Trigonal Mg2SnGeSe6 from first principles

Mg2SnGeSe6 was built from MgGeO3 (R-3) by replacing 50% of the Ge by Sn in an ordered pattern, then replacing O by Se.

How was it computed?
Our DFT code relaxed the cell in r2SCAN, with our DFT code's soft PAW datasets, plane waves to 500 eV, Gaussian smearing of 0.1 eV. A copy was also relaxed with the hybrid HSE06 (our DFT code) and PBEsol (our DFT code).

Computing times, on virtual CPUs of a shared Intel Xeon server
Method | k-points | One run
r2SCAN (our DFT code) | 6×6×6 | 3.4 min on 1 CPU
PBEsol (our DFT code) | 6×6×6 | 2.3 min on 1 CPU
MGGAC (VASP) | 6×6×6 | not given
MS2 (VASP) | 6×6×6 | not given
HSE06 (our DFT code) | 3×3×3 | 92 s on 2 CPUs
One run is the wall time to compute the 10-atom cell from scratch, at fixed geometry with those k-points, plus any analysis of its bands, orbitals and charges, which differs between methods. Semilocal runs correct the energies, forces and stresses of HSE06 (our DFT code) for a coarse k-mesh, and a single run's time leaves them out.

The HSE06 k-mesh is coarse, which can put its gap about 0.05 eV off. The density of states is a broadened average over interpolated bands, and can be 20% or more from the value at the Fermi level itself.

What does the calculation predict?
Property | Method and value
Band gap (eV) | r2SCAN gives 0.34, HSE06 gives 0.68, PBEsol gives 0.00
Formation energy (eV/atom) | r2SCAN gives −0.676, HSE06 gives −0.637, PBEsol gives −0.581
Volume per atom (Å³) | r2SCAN gives 23.57, HSE06 gives 23.38, PBEsol gives 23.24
Density of states at E_F (states/eV per atom) | PBEsol gives 0.10

In r2SCAN the valence edge is mainly Se p. MGGAC in the program VASP disagrees on the band gap, giving 1.04 eV.

What is known of its stability?
At 0 K, r2SCAN finds no imaginary vibration at the zone centre.

Where are the atoms?
The crystal is trigonal (R3). Its primitive cell in JSON:
{"lattice_angstrom": [[3.35, 1.9341, 6.0632], [-3.35, 1.9341, 6.0632], [0.0, -3.8682, 6.0632]], "species": ["Se", "Se", "Se", "Se", "Se", "Se", "Mg", "Mg", "Sn", "Ge"], "fractional": [[0.453, 0.7252, 0.0731], [0.5436, 0.2538, 0.9552], [0.7252, 0.0731, 0.453], [0.2538, 0.9552, 0.5436], [0.0731, 0.453, 0.7252], [0.9552, 0.5436, 0.2538], [0.855, 0.855, 0.855], [0.1426, 0.1426, 0.1426], [0.6536, 0.6536, 0.6536], [0.3448, 0.3448, 0.3448]]}